Relaxed structures: Hg3Zn2SeTe4

One point defect at a time was put into Hg3Zn2SeTe4: Zn vacancy (next to 4 Te); Hg vacancy (site 3 of 3). The perfect cell has 30 atoms. Its lattice was held, and the atoms relaxed.

Hg3Zn2SeTe4 (Imm2), relaxed in r2SCAN:
{"group": "Imm2", "cell": {"a": 4.44, "b": 4.459, "c": 31.624}, "sites": [["Hg", "2a", 0, 0, 0.2064], ["Hg", "2a", 0, 0, 0.3943], ["Hg", "2a", 0, 0, 0.5968], ["Se", "2b", 0, 0.5, 0.3459], ["Te", "2b", 0, 0.5, 0.1517], ["Te", "2b", 0, 0.5, 0.5418], ["Te", "2b", 0, 0.5, 0.7614], ["Te", "2b", 0, 0.5, 0.9493], ["Zn", "2a", 0, 0, 0.807], ["Zn", "2a", 0, 0, 0.9953]]}

Hg3Zn2SeTe4 (Imm2), relaxed in PBEsol:
{"group": "Imm2", "cell": {"a": 4.407, "b": 4.426, "c": 31.298}, "sites": [["Hg", "2a", 0, 0, 0.2062], ["Hg", "2a", 0, 0, 0.3943], ["Hg", "2a", 0, 0, 0.5968], ["Se", "2b", 0, 0.5, 0.346], ["Te", "2b", 0, 0.5, 0.1517], ["Te", "2b", 0, 0.5, 0.542], ["Te", "2b", 0, 0.5, 0.7612], ["Te", "2b", 0, 0.5, 0.9493], ["Zn", "2a", 0, 0, 0.807], ["Zn", "2a", 0, 0, 0.9954]]}

Hg3Zn2SeTe4 (Imm2), relaxed in r2SCAN+D3(BJ):
{"group": "Imm2", "cell": {"a": 4.414, "b": 4.432, "c": 31.426}, "sites": [["Hg", "2a", 0, 0, 0.2064], ["Hg", "2a", 0, 0, 0.3943], ["Hg", "2a", 0, 0, 0.5967], ["Se", "2b", 0, 0.5, 0.3459], ["Te", "2b", 0, 0.5, 0.1518], ["Te", "2b", 0, 0.5, 0.5418], ["Te", "2b", 0, 0.5, 0.7616], ["Te", "2b", 0, 0.5, 0.9493], ["Zn", "2a", 0, 0, 0.8071], ["Zn", "2a", 0, 0, 0.9953]]}

A neutral Zn vacancy (next to 4 Te) in Hg3Zn2SeTe4 (Imm2), 30-atom cell, relaxed in r2SCAN:
29
Lattice="4.4405 4.4587 0 8.881 -4.4587 0 -2.2202 -2.2294 -15.8119" pbc="T T T"
Te -0.086 -2.234 -14.626
Te 8.967 -2.225 -14.626
Te 4.44 -2.229 -14.474
Hg 0 0 -12.932
Hg 4.397 -4.573 -12.836
Hg 4.484 0.114 -12.836
Te 6.671 -4.448 -11.084
Te 2.21 -0.01 -11.084
Te 6.661 0 -11.021
Hg 6.668 -2.257 -9.29
Hg 2.213 -2.201 -9.29
Hg 2.22 2.229 -9.347
Te 4.44 -2.229 -7.546
Te 8.897 -2.23 -7.549
Te 4.424 2.23 -7.549
Zn 0 0 -6.052
Zn 4.405 -0.002 -6.065
Zn 8.917 0.002 -6.065
Se 6.661 0 -4.872
Se 2.208 0.001 -4.809
Se 11.113 -0.001 -4.809
Hg 6.798 -2.179 -3.264
Hg 6.524 2.179 -3.264
Hg 2.22 2.229 -3.17
Te 4.44 -2.229 -1.625
Te 8.882 -2.336 -1.437
Te 4.44 2.336 -1.437
Zn 4.428 0.018 -0.18
Zn 8.893 -0.018 -0.18

A neutral Zn vacancy (next to 4 Te) in Hg3Zn2SeTe4 (Imm2), 30-atom cell, relaxed in PBEsol:
29
Lattice="4.4071 4.4263 0 8.8143 -4.4263 0 -2.2036 -2.2131 -15.649" pbc="T T T"
Te -0.14 -2.216 -14.513
Te 8.955 -2.21 -14.513
Te 4.407 -2.213 -14.325
Hg 0 0 -12.816
Hg 4.382 -4.545 -12.716
Hg 4.432 0.118 -12.716
Te 6.629 -4.416 -10.98
Te 2.185 -0.01 -10.98
Te 6.611 0 -10.937
Hg 2.204 2.213 -9.256
Hg 2.2 -2.196 -9.212
Hg 6.614 -2.23 -9.212
Te 4.407 -2.213 -7.474
Te 8.826 -2.212 -7.478
Te 4.396 2.212 -7.478
Zn 0 0 -5.991
Zn 4.376 -0.002 -5.997
Zn 8.845 0.002 -5.997
Se 6.611 0 -4.794
Se 2.192 0.007 -4.742
Se 11.03 -0.007 -4.742
Hg 6.747 -2.174 -3.214
Hg 6.475 2.174 -3.214
Hg 2.204 2.213 -3.121
Te 4.407 -2.213 -1.595
Te 8.817 -2.367 -1.381
Te 4.404 2.367 -1.381
Zn 4.381 0.033 -0.171
Zn 8.84 -0.033 -0.171

A neutral Zn vacancy (next to 4 Te) in Hg3Zn2SeTe4 (Imm2), 30-atom cell, relaxed in r2SCAN+D3(BJ):
29
Lattice="4.4138 4.4322 0 8.8275 -4.4322 0 -2.2069 -2.2161 -15.713" pbc="T T T"
Te -0.117 -2.222 -14.561
Te 8.944 -2.21 -14.561
Te 4.414 -2.216 -14.384
Hg 0 0 -12.869
Hg 4.372 -4.554 -12.762
Hg 4.456 0.122 -12.762
Te 6.636 -4.421 -11.022
Te 2.192 -0.011 -11.022
Te 6.621 0 -10.958
Hg 2.207 2.216 -9.291
Hg 2.2 -2.187 -9.232
Hg 6.628 -2.245 -9.232
Te 4.414 -2.216 -7.494
Te 8.844 -2.216 -7.498
Te 4.397 2.216 -7.498
Zn 0 0 -6.01
Zn 4.378 -0.002 -6.021
Zn 8.863 0.002 -6.021
Se 2.196 0.003 -4.773
Se 6.621 0 -4.835
Se 11.046 -0.003 -4.773
Hg 6.763 -2.167 -3.237
Hg 6.479 2.167 -3.237
Hg 2.207 2.216 -3.144
Te 4.414 -2.216 -1.614
Te 8.83 -2.348 -1.409
Te 4.411 2.348 -1.409
Zn 4.395 0.024 -0.176
Zn 8.847 -0.024 -0.176

A neutral Hg vacancy (site 3 of 3) in Hg3Zn2SeTe4 (Imm2), 30-atom cell, relaxed in r2SCAN:
29
Lattice="4.4405 4.4587 0 8.881 -4.4587 0 -2.2202 -2.2294 -15.8119" pbc="T T T"
Te 8.881 -2.229 -14.419
Te 0.011 -2.436 -14.344
Te 4.43 -2.023 -14.344
Hg 4.367 -4.345 -12.733
Hg 0.073 -0.114 -12.733
Te 2.48 -0.016 -11.209
Te 6.401 0.016 -11.209
Te 6.661 -4.459 -11.013
Hg 2.22 -2.229 -9.474
Hg 6.69 -2.065 -9.398
Hg 2.191 2.065 -9.398
Te 4.43 -2.234 -7.617
Te 8.881 -2.229 -7.597
Te 4.451 2.234 -7.617
Zn -0.008 -0.015 -6.127
Zn 4.44 0 -6.149
Zn 8.889 0.015 -6.127
Se 2.216 -0.001 -4.871
Se 6.665 0.001 -4.871
Se 11.101 0 -4.864
Hg 6.665 -2.222 -3.307
Hg 2.216 2.222 -3.307
Hg 6.661 2.229 -3.284
Te 4.455 -2.225 -1.543
Te 8.881 -2.229 -1.534
Te 4.426 2.225 -1.543
Zn 0.068 0.003 -0.038
Zn 4.44 0 -0.004
Zn 8.813 -0.003 -0.038

A neutral Hg vacancy (site 3 of 3) in Hg3Zn2SeTe4 (Imm2), 30-atom cell, relaxed in PBEsol:
29
Lattice="4.4071 4.4263 0 8.8143 -4.4263 0 -2.2036 -2.2131 -15.649" pbc="T T T"
Zn 2.204 -2.213 -15.614
Te 8.814 -2.213 -14.258
Te 0.012 -2.466 -14.139
Te 4.395 -1.96 -14.139
Hg 4.318 -4.315 -12.6
Hg 0.089 -0.111 -12.6
Te 2.515 -0.017 -11.136
Te 6.299 0.017 -11.136
Te 6.611 -4.426 -10.918
Hg 2.204 -2.213 -9.41
Hg 6.622 -2.054 -9.329
Hg 2.192 2.054 -9.329
Te 4.388 -2.219 -7.562
Te 8.814 -2.213 -7.557
Te 4.426 2.219 -7.562
Zn -0.005 -0.008 -6.079
Zn 4.407 0 -6.094
Zn 8.82 0.008 -6.079
Se 2.198 0.001 -4.814
Se 6.616 -0.001 -4.814
Se 11.018 0 -4.814
Hg 6.616 -2.211 -3.265
Hg 11.012 -2.215 -3.265
Hg 6.611 2.213 -3.241
Te 4.423 -2.202 -1.506
Te 8.814 -2.213 -1.498
Te 4.391 2.202 -1.506
Zn 0.08 -0.001 -0.015
Zn 8.734 0.001 -0.015

A neutral Hg vacancy (site 3 of 3) in Hg3Zn2SeTe4 (Imm2), 30-atom cell, relaxed in r2SCAN+D3(BJ):
29
Lattice="4.4138 4.4322 0 8.8275 -4.4322 0 -2.2069 -2.2161 -15.713" pbc="T T T"
Zn 2.207 -2.216 -15.699
Te 8.828 -2.216 -14.321
Te 0.011 -2.451 -14.227
Te 4.403 -1.981 -14.227
Hg 4.342 -4.314 -12.648
Hg 0.071 -0.118 -12.648
Te 2.499 -0.018 -11.172
Te 6.328 0.018 -11.172
Te 6.621 -4.432 -10.938
Hg 2.207 -2.216 -9.436
Hg 6.647 -2.034 -9.35
Hg 2.18 2.034 -9.35
Te 4.398 -2.221 -7.579
Te 8.828 -2.216 -7.56
Te 4.429 2.221 -7.579
Zn -0.009 -0.015 -6.094
Zn 4.414 0 -6.114
Zn 8.836 0.015 -6.094
Se 2.201 -0.001 -4.842
Se 6.627 0.001 -4.842
Se 11.034 0 -4.836
Hg 6.629 -2.209 -3.285
Hg 11.026 -2.223 -3.285
Hg 6.621 2.216 -3.26
Te 4.431 -2.207 -1.524
Te 8.828 -2.216 -1.51
Te 4.396 2.207 -1.524
Zn 0.071 -0.002 -0.026
Zn 8.756 0.002 -0.026
